Relaxed structures: Sn2Si3CGe4

Biaxial strain was applied to Sn2Si3CGe4 in the (001) plane. Positive strain is tensile. Indices refer to the conventional cell of the ordered crystal (Imm2). The atoms and the rest of the lattice relaxed, so that the only stress is the imposed one.

Sn2Si3CGe4 (Imm2), relaxed in r2SCAN (VASP):
{"group": "Imm2", "cell": {"a": 3.88, "b": 3.938, "c": 27.993}, "sites": [["C", "2a", 0, 0, 0.3368], ["Ge", "2a", 0, 0, 0.1581], ["Ge", "2a", 0, 0, 0.5594], ["Ge", "2a", 0, 0, 0.7569], ["Ge", "2a", 0, 0, 0.9404], ["Si", "2b", 0, 0.5, 0.2074], ["Si", "2b", 0, 0.5, 0.6078], ["Si", "2b", 0, 0.5, 0.8055], ["Sn", "2b", 0, 0.5, 0.3796], ["Sn", "2b", 0, 0.5, 0.9982]]}

Sn2Si3CGe4 (Imm2), relaxed in PBEsol (VASP):
{"group": "Imm2", "cell": {"a": 3.852, "b": 3.941, "c": 27.964}, "sites": [["C", "2b", 0, 0.5, 0.3362], ["Ge", "2b", 0, 0.5, 0.1586], ["Ge", "2b", 0, 0.5, 0.5596], ["Ge", "2b", 0, 0.5, 0.7577], ["Ge", "2b", 0, 0.5, 0.94], ["Si", "2a", 0, 0, 0.2078], ["Si", "2a", 0, 0, 0.6079], ["Si", "2a", 0, 0, 0.8061], ["Sn", "2a", 0, 0, 0.3783], ["Sn", "2a", 0, 0, 0.9978]]}

Sn2Si3CGe4 (Imm2), relaxed in vdW-DF (SIESTA):
{"group": "Imm2", "cell": {"a": 3.995, "b": 4.074, "c": 29.107}, "sites": [["C", "2a", 0, 0, 0.3364], ["Ge", "2a", 0, 0, 0.1583], ["Ge", "2a", 0, 0, 0.5598], ["Ge", "2a", 0, 0, 0.7566], ["Ge", "2a", 0, 0, 0.9407], ["Si", "2b", 0, 0.5, 0.2073], ["Si", "2b", 0, 0.5, 0.6081], ["Si", "2b", 0, 0.5, 0.8049], ["Sn", "2b", 0, 0.5, 0.3794], ["Sn", "2b", 0, 0.5, 0.9984]]}

Sn2Si3CGe4 (Imm2), -1% biaxial strain in the (001) plane, relaxed in r2SCAN (VASP):
{"group": "Imm2", "cell": {"a": 3.84, "b": 3.898, "c": 28.219}, "sites": [["C", "2a", 0, 0, 0.3369], ["Ge", "2a", 0, 0, 0.158], ["Ge", "2a", 0, 0, 0.5594], ["Ge", "2a", 0, 0, 0.7568], ["Ge", "2a", 0, 0, 0.9404], ["Si", "2b", 0, 0.5, 0.2073], ["Si", "2b", 0, 0.5, 0.6077], ["Si", "2b", 0, 0.5, 0.8055], ["Sn", "2b", 0, 0.5, 0.3797], ["Sn", "2b", 0, 0.5, 0.9983]]}

Sn2Si3CGe4 (Imm2), -1% biaxial strain in the (001) plane, relaxed in PBEsol (VASP):
{"group": "Imm2", "cell": {"a": 3.814, "b": 3.902, "c": 28.225}, "sites": [["C", "2b", 0, 0.5, 0.3364], ["Ge", "2b", 0, 0.5, 0.1586], ["Ge", "2b", 0, 0.5, 0.5596], ["Ge", "2b", 0, 0.5, 0.7575], ["Ge", "2b", 0, 0.5, 0.9402], ["Si", "2a", 0, 0, 0.2076], ["Si", "2a", 0, 0, 0.6079], ["Si", "2a", 0, 0, 0.806], ["Sn", "2a", 0, 0, 0.3784], ["Sn", "2a", 0, 0, 0.9978]]}

Sn2Si3CGe4 (Imm2), -1% biaxial strain in the (001) plane, relaxed in vdW-DF (SIESTA):
{"group": "Imm2", "cell": {"a": 3.955, "b": 4.033, "c": 29.323}, "sites": [["C", "2b", 0, 0.5, 0.3364], ["Ge", "2b", 0, 0.5, 0.1583], ["Ge", "2b", 0, 0.5, 0.5599], ["Ge", "2b", 0, 0.5, 0.7565], ["Ge", "2b", 0, 0.5, 0.9408], ["Si", "2a", 0, 0, 0.2072], ["Si", "2a", 0, 0, 0.6082], ["Si", "2a", 0, 0, 0.8049], ["Sn", "2a", 0, 0, 0.3794], ["Sn", "2a", 0, 0, 0.9984]]}

Sn2Si3CGe4 (Imm2), +1% biaxial strain in the (001) plane, relaxed in r2SCAN (VASP):
{"group": "Imm2", "cell": {"a": 3.918, "b": 3.977, "c": 27.771}, "sites": [["C", "2b", 0, 0.5, 0.3366], ["Ge", "2b", 0, 0.5, 0.1581], ["Ge", "2b", 0, 0.5, 0.5594], ["Ge", "2b", 0, 0.5, 0.7571], ["Ge", "2b", 0, 0.5, 0.9403], ["Si", "2a", 0, 0, 0.2075], ["Si", "2a", 0, 0, 0.6078], ["Si", "2a", 0, 0, 0.8055], ["Sn", "2a", 0, 0, 0.3796], ["Sn", "2a", 0, 0, 0.9982]]}

Sn2Si3CGe4 (Imm2), +1% biaxial strain in the (001) plane, relaxed in PBEsol (VASP):
{"group": "Imm2", "cell": {"a": 3.891, "b": 3.981, "c": 27.696}, "sites": [["C", "2a", 0, 0, 0.336], ["Ge", "2a", 0, 0, 0.1588], ["Ge", "2a", 0, 0, 0.5596], ["Ge", "2a", 0, 0, 0.7579], ["Ge", "2a", 0, 0, 0.9399], ["Si", "2b", 0, 0.5, 0.208], ["Si", "2b", 0, 0.5, 0.608], ["Si", "2b", 0, 0.5, 0.8061], ["Sn", "2b", 0, 0.5, 0.3781], ["Sn", "2b", 0, 0.5, 0.9977]]}

Sn2Si3CGe4 (Imm2), +1% biaxial strain in the (001) plane, relaxed in vdW-DF (SIESTA):
{"group": "Imm2", "cell": {"a": 4.035, "b": 4.114, "c": 28.902}, "sites": [["C", "2b", 0, 0.5, 0.3364], ["Ge", "2b", 0, 0.5, 0.1583], ["Ge", "2b", 0, 0.5, 0.5597], ["Ge", "2b", 0, 0.5, 0.7567], ["Ge", "2b", 0, 0.5, 0.9407], ["Si", "2a", 0, 0, 0.2073], ["Si", "2a", 0, 0, 0.6081], ["Si", "2a", 0, 0, 0.8049], ["Sn", "2a", 0, 0, 0.3794], ["Sn", "2a", 0, 0, 0.9983]]}

Sn2Si3CGe4 (Imm2), +2% biaxial strain in the (001) plane, relaxed in r2SCAN (VASP):
{"group": "Imm2", "cell": {"a": 3.957, "b": 4.017, "c": 27.544}, "sites": [["C", "2a", 0, 0, 0.3365], ["Ge", "2a", 0, 0, 0.1582], ["Ge", "2a", 0, 0, 0.5593], ["Ge", "2a", 0, 0, 0.7572], ["Ge", "2a", 0, 0, 0.9402], ["Si", "2b", 0, 0.5, 0.2076], ["Si", "2b", 0, 0.5, 0.6078], ["Si", "2b", 0, 0.5, 0.8055], ["Sn", "2b", 0, 0.5, 0.3795], ["Sn", "2b", 0, 0.5, 0.9982]]}

Sn2Si3CGe4 (Imm2), +2% biaxial strain in the (001) plane, relaxed in PBEsol (VASP):
{"group": "Imm2", "cell": {"a": 3.929, "b": 4.02, "c": 27.428}, "sites": [["C", "2b", 0, 0.5, 0.3357], ["Ge", "2b", 0, 0.5, 0.1589], ["Ge", "2b", 0, 0.5, 0.5596], ["Ge", "2b", 0, 0.5, 0.7581], ["Ge", "2b", 0, 0.5, 0.9397], ["Si", "2a", 0, 0, 0.2082], ["Si", "2a", 0, 0, 0.6081], ["Si", "2a", 0, 0, 0.8062], ["Sn", "2a", 0, 0, 0.3779], ["Sn", "2a", 0, 0, 0.9976]]}

Sn2Si3CGe4 (Imm2), +2% biaxial strain in the (001) plane, relaxed in vdW-DF (SIESTA):
{"group": "Imm2", "cell": {"a": 4.075, "b": 4.155, "c": 28.696}, "sites": [["C", "2b", 0, 0.5, 0.3364], ["Ge", "2b", 0, 0.5, 0.1584], ["Ge", "2b", 0, 0.5, 0.5597], ["Ge", "2b", 0, 0.5, 0.7568], ["Ge", "2b", 0, 0.5, 0.9407], ["Si", "2a", 0, 0, 0.2074], ["Si", "2a", 0, 0, 0.6081], ["Si", "2a", 0, 0, 0.8049], ["Sn", "2a", 0, 0, 0.3794], ["Sn", "2a", 0, 0, 0.9983]]}

Sn2Si3CGe4 (Imm2), +2% biaxial strain in the (001) plane, other dimensions held, relaxed in r2SCAN (VASP):
{"group": "Imm2", "cell": {"a": 3.957, "b": 4.017, "c": 27.99}, "sites": [["C", "2a", 0, 0, 0.3368], ["Ge", "2a", 0, 0, 0.1581], ["Ge", "2a", 0, 0, 0.5593], ["Ge", "2a", 0, 0, 0.7569], ["Ge", "2a", 0, 0, 0.9404], ["Si", "2b", 0, 0.5, 0.2074], ["Si", "2b", 0, 0.5, 0.6078], ["Si", "2b", 0, 0.5, 0.8053], ["Sn", "2b", 0, 0.5, 0.3798], ["Sn", "2b", 0, 0.5, 0.9982]]}

Sn2Si3CGe4 (Imm2), +2% biaxial strain in the (001) plane, other dimensions held, relaxed in PBEsol (VASP):
{"group": "Imm2", "cell": {"a": 3.929, "b": 4.02, "c": 27.964}, "sites": [["C", "2a", 0, 0, 0.3361], ["Ge", "2a", 0, 0, 0.1587], ["Ge", "2a", 0, 0, 0.5596], ["Ge", "2a", 0, 0, 0.7577], ["Ge", "2a", 0, 0, 0.94], ["Si", "2b", 0, 0.5, 0.2079], ["Si", "2b", 0, 0.5, 0.608], ["Si", "2b", 0, 0.5, 0.8059], ["Sn", "2b", 0, 0.5, 0.3783], ["Sn", "2b", 0, 0.5, 0.9977]]}

Sn2Si3CGe4 (Imm2), +2% biaxial strain in the (001) plane, other dimensions held, relaxed in vdW-DF (SIESTA):
{"group": "Imm2", "cell": {"a": 4.075, "b": 4.155, "c": 29.108}, "sites": [["C", "2a", 0, 0, 0.3365], ["Ge", "2a", 0, 0, 0.1583], ["Ge", "2a", 0, 0, 0.5599], ["Ge", "2a", 0, 0, 0.7565], ["Ge", "2a", 0, 0, 0.9408], ["Si", "2b", 0, 0.5, 0.2072], ["Si", "2b", 0, 0.5, 0.6082], ["Si", "2b", 0, 0.5, 0.8046], ["Sn", "2b", 0, 0.5, 0.3796], ["Sn", "2b", 0, 0.5, 0.9984]]}
